Relaxed structures: BeO

Films of BeO with (110) faces were cut to different thicknesses. Each has the bulk's composition, and bare surfaces. The in-plane lattice was held at the bulk's, and all atoms relaxed.

BeO (F-43m), relaxed in HSE06 (our DFT code):
{"group": "F-43m", "cell": {"a": 3.788}, "sites": [["Be", "4a", 0, 0, 0], ["O", "4c", 0.25, 0.25, 0.25]]}

BeO (F-43m), relaxed in LDA (our DFT code):
{"group": "F-43m", "cell": {"a": 3.76}, "sites": [["Be", "4a", 0, 0, 0], ["O", "4c", 0.25, 0.25, 0.25]]}

The (110) surface of BeO (F-43m), 5.4 Å film, relaxed in HSE06 (our DFT code):
8
Lattice="3.7885 0 0 0 2.6788 0 0 0 17.0322" pbc="T T F"
O 2.75 0 6.532
Be 2.049 1.339 6.723
Be 3.77 0 7.771
O 0.903 1.339 7.826
O 2.797 0 9.207
Be 1.876 1.339 9.262
Be 0.154 0 10.309
O 0.856 1.339 10.5

The (110) surface of BeO (F-43m), 5.4 Å film, relaxed in PBEsol (VASP):
8
Lattice="3.8034 0 0 0 2.6894 0 0 0 17.0322" pbc="T T F"
O 2.763 0 6.52
Be 2.057 1.345 6.714
Be 3.782 0 7.771
O 0.906 1.345 7.825
O 2.807 0 9.207
Be 1.88 1.345 9.261
Be 0.156 0 10.318
O 0.862 1.345 10.512

The (110) surface of BeO (F-43m), 5.4 Å film, relaxed in r2SCAN (our DFT code):
8
Lattice="3.796 0 0 0 2.6841 0 0 0 17.0322" pbc="T T F"
O 2.755 0 6.529
Be 2.051 1.342 6.716
Be 3.779 0 7.768
O 0.905 1.342 7.824
O 2.803 0 9.208
Be 1.881 1.342 9.264
Be 0.153 0 10.317
O 0.857 1.342 10.504

The (110) surface of BeO (F-43m), 5.4 Å film, relaxed in LDA (our DFT code):
8
Lattice="3.7595 0 0 0 2.6584 0 0 0 17.0322" pbc="T T F"
O 2.734 0 6.546
Be 2.029 1.329 6.731
Be 3.739 0 7.783
O 0.897 1.329 7.834
O 2.777 0 9.198
Be 1.859 1.329 9.249
Be 0.149 0 10.302
O 0.854 1.329 10.486

The (110) surface of BeO (F-43m), 8.1 Å film, relaxed in HSE06 (our DFT code):
12
Lattice="3.7885 0 0 0 2.6788 0 0 0 19.7203" pbc="T T F"
O 2.765 0 6.535
Be 2.063 1.339 6.718
Be 3.775 0 7.797
O 0.917 1.339 7.833
O 2.817 0 9.19
Be 1.869 1.339 9.209
Be 3.764 0 10.511
O 0.923 1.339 10.531
O 2.811 0 11.887
Be 1.881 1.339 11.924
Be 0.169 0 13.002
O 0.871 1.339 13.186

The (110) surface of BeO (F-43m), 8.1 Å film, relaxed in PBEsol (VASP):
12
Lattice="3.8034 0 0 0 2.6894 0 0 0 19.7203" pbc="T T F"
O 2.779 0 6.517
Be 2.072 1.345 6.704
Be 3.789 0 7.789
O 0.919 1.345 7.825
O 2.828 0 9.186
Be 1.876 1.345 9.205
Be 3.778 0 10.515
O 0.927 1.345 10.534
O 2.821 0 11.895
Be 1.887 1.345 11.931
Be 0.17 0 13.017
O 0.877 1.345 13.203

The (110) surface of BeO (F-43m), 8.1 Å film, relaxed in r2SCAN (our DFT code):
12
Lattice="3.796 0 0 0 2.6841 0 0 0 19.7203" pbc="T T F"
O 2.77 0 6.529
Be 2.065 1.342 6.708
Be 3.783 0 7.792
O 0.919 1.342 7.829
O 2.823 0 9.189
Be 1.874 1.342 9.208
Be 3.772 0 10.512
O 0.925 1.342 10.532
O 2.817 0 11.891
Be 1.885 1.342 11.928
Be 0.167 0 13.012
O 0.872 1.342 13.191

The (110) surface of BeO (F-43m), 8.1 Å film, relaxed in LDA (our DFT code):
12
Lattice="3.7595 0 0 0 2.6584 0 0 0 19.7203" pbc="T T F"
O 2.748 0 6.559
Be 2.043 1.329 6.737
Be 3.745 0 7.816
O 0.909 1.329 7.851
O 2.797 0 9.195
Be 1.856 1.329 9.212
Be 3.736 0 10.508
O 0.917 1.329 10.526
O 2.789 0 11.87
Be 1.865 1.329 11.905
Be 0.163 0 12.984
O 0.869 1.329 13.161

The (110) surface of BeO (F-43m), 10.8 Å film, relaxed in HSE06 (our DFT code):
16
Lattice="3.7885 0 0 0 2.6788 0 0 0 22.4084" pbc="T T F"
O 2.771 0 6.539
Be 2.07 1.339 6.722
Be 3.781 0 7.803
O 0.924 1.339 7.838
O 2.824 0 9.194
Be 1.877 1.339 9.21
Be 3.768 0 10.529
O 0.927 1.339 10.535
O 2.821 0 11.874
Be 1.873 1.339 11.88
Be 3.771 0 13.199
O 0.93 1.339 13.214
O 2.818 0 14.571
Be 1.887 1.339 14.606
Be 0.176 0 15.686
O 0.877 1.339 15.869

The (110) surface of BeO (F-43m), 10.8 Å film, relaxed in PBEsol (VASP):
16
Lattice="3.8034 0 0 0 2.6894 0 0 0 22.4084" pbc="T T F"
O 2.785 0 6.515
Be 2.079 1.345 6.701
Be 3.795 0 7.789
O 0.926 1.345 7.824
O 2.836 0 9.185
Be 1.884 1.345 9.2
Be 3.782 0 10.526
O 0.93 1.345 10.532
O 2.832 0 11.877
Be 1.881 1.345 11.882
Be 3.786 0 13.209
O 0.934 1.345 13.223
O 2.828 0 14.585
Be 1.893 1.345 14.619
Be 0.177 0 15.707
O 0.884 1.345 15.893

The (110) surface of BeO (F-43m), 10.8 Å film, relaxed in r2SCAN (our DFT code):
16
Lattice="3.796 0 0 0 2.6841 0 0 0 22.4084" pbc="T T F"
O 2.777 0 6.531
Be 2.072 1.342 6.709
Be 3.789 0 7.796
O 0.925 1.342 7.831
O 2.83 0 9.191
Be 1.881 1.342 9.206
Be 3.775 0 10.527
O 0.929 1.342 10.533
O 2.827 0 11.875
Be 1.877 1.342 11.881
Be 3.779 0 13.202
O 0.932 1.342 13.218
O 2.823 0 14.577
Be 1.891 1.342 14.613
Be 0.174 0 15.699
O 0.879 1.342 15.878

The (110) surface of BeO (F-43m), 10.8 Å film, relaxed in LDA (our DFT code):
16
Lattice="3.7595 0 0 0 2.6584 0 0 0 22.4084" pbc="T T F"
O 2.755 0 6.574
Be 2.049 1.329 6.751
Be 3.751 0 7.832
O 0.916 1.329 7.865
O 2.804 0 9.21
Be 1.863 1.329 9.223
Be 3.74 0 10.535
O 0.921 1.329 10.54
O 2.8 0 11.868
Be 1.86 1.329 11.874
Be 3.743 0 13.185
O 0.924 1.329 13.199
O 2.796 0 14.543
Be 1.871 1.329 14.576
Be 0.169 0 15.657
O 0.875 1.329 15.834

The (110) surface of BeO (F-43m), 13.4 Å film, relaxed in HSE06 (our DFT code):
20
Lattice="3.7885 0 0 0 2.6788 0 0 0 25.0966" pbc="T T F"
O 2.775 0 6.544
Be 2.074 1.339 6.727
Be 3.785 0 7.808
O 0.928 1.339 7.842
O 2.828 0 9.199
Be 1.881 1.339 9.214
Be 3.771 0 10.535
O 0.931 1.339 10.539
O 2.826 0 11.878
Be 1.879 1.339 11.88
Be 3.773 0 13.216
O 0.931 1.339 13.218
O 2.825 0 14.557
Be 1.877 1.339 14.562
Be 3.775 0 15.883
O 0.934 1.339 15.897
O 2.822 0 17.254
Be 1.891 1.339 17.289
Be 0.179 0 18.37
O 0.881 1.339 18.553

The (110) surface of BeO (F-43m), 13.4 Å film, relaxed in PBEsol (VASP):
20
Lattice="3.8034 0 0 0 2.6894 0 0 0 25.0966" pbc="T T F"
O 2.789 0 6.514
Be 2.082 1.345 6.7
Be 3.799 0 7.788
O 0.93 1.345 7.822
O 2.84 0 9.184
Be 1.888 1.345 9.198
Be 3.786 0 10.526
O 0.934 1.345 10.53
O 2.837 0 11.875
Be 1.886 1.345 11.877
Be 3.788 0 13.219
O 0.935 1.345 13.221
O 2.836 0 14.566
Be 1.884 1.345 14.571
Be 3.79 0 15.898
O 0.938 1.345 15.913
O 2.832 0 17.274
Be 1.897 1.345 17.309
Be 0.181 0 18.396
O 0.888 1.345 18.582

The (110) surface of BeO (F-43m), 13.4 Å film, relaxed in r2SCAN (our DFT code):
20
Lattice="3.796 0 0 0 2.6841 0 0 0 25.0966" pbc="T T F"
O 2.781 0 6.533
Be 2.076 1.342 6.711
Be 3.793 0 7.798
O 0.929 1.342 7.833
O 2.834 0 9.193
Be 1.885 1.342 9.208
Be 3.779 0 10.531
O 0.933 1.342 10.535
O 2.831 0 11.877
Be 1.883 1.342 11.879
Be 3.781 0 13.218
O 0.933 1.342 13.219
O 2.831 0 14.561
Be 1.881 1.342 14.566
Be 3.783 0 15.889
O 0.936 1.342 15.904
O 2.827 0 17.264
Be 1.895 1.342 17.299
Be 0.178 0 18.385
O 0.883 1.342 18.564

The (110) surface of BeO (F-43m), 13.4 Å film, relaxed in LDA (our DFT code):
20
Lattice="3.7595 0 0 0 2.6584 0 0 0 25.0966" pbc="T T F"
O 2.759 0 6.589
Be 2.053 1.329 6.766
Be 3.755 0 7.847
O 0.92 1.329 7.88
O 2.808 0 9.225
Be 1.867 1.329 9.238
Be 3.743 0 10.551
O 0.924 1.329 10.555
O 2.805 0 11.883
Be 1.865 1.329 11.885
Be 3.745 0 13.211
O 0.925 1.329 13.213
O 2.804 0 14.542
Be 1.863 1.329 14.546
Be 3.747 0 15.858
O 0.928 1.329 15.872
O 2.799 0 17.216
Be 1.875 1.329 17.25
Be 0.173 0 18.331
O 0.879 1.329 18.507
